Relaxed structures: Fe3Pt2Ni3

The amount of Ga in Fe3Pt2Ni3 was varied, by putting it in place of one Fe atom (next to 4 Fe, 4 Ni and 4 Pt) in cells of 32 and 16 atoms. In each cell the atoms and the lattice relaxed.

Ga substituting for Fe (next to 4 Fe, 4 Ni and 4 Pt) in Fe3Pt2Ni3 (P-4m2), 8.33% Ga, spin-polarized, relaxed in PBE (VASP):
{"group": "I-4m2", "cell": {"a": 7.381, "c": 14.895}, "sites": [["Fe", "2b", 0, 0, 0.5], ["Fe", "4f", 0, 0.5, 0.5012], ["Fe", "8i", 0, 0.2508, 0.6285], ["Fe", "8i", 0, 0.2534, 0.1294], ["Ga", "2a", 0, 0, 0], ["Ni", "2c", 0, 0.5, 0.25], ["Ni", "2d", 0, 0.5, 0.75], ["Ni", "4e", 0, 0, 0.2493], ["Ni", "8i", 0, 0.2501, 0.3757], ["Ni", "8i", 0, 0.2515, 0.874], ["Pt", "8g", 0.2486, 0.2486, 0.5], ["Pt", "8h", 0.2497, 0.2503, 0.25]]}

Ga substituting for Fe (next to 4 Fe, 4 Ni and 4 Pt) in Fe3Pt2Ni3 (P-4m2), 16.7% Ga, spin-polarized, relaxed in PBE (VASP):
{"group": "I-42m", "cell": {"a": 5.218, "c": 14.998}, "sites": [["Fe", "2b", 0, 0, 0.5], ["Fe", "8i", 0.2482, 0.2482, 0.6299], ["Ga", "2a", 0, 0, 0], ["Ni", "4e", 0, 0, 0.2496], ["Ni", "8i", 0.2452, 0.2452, 0.3738], ["Pt", "4c", 0, 0.5, 0], ["Pt", "4d", 0, 0.5, 0.25]]}
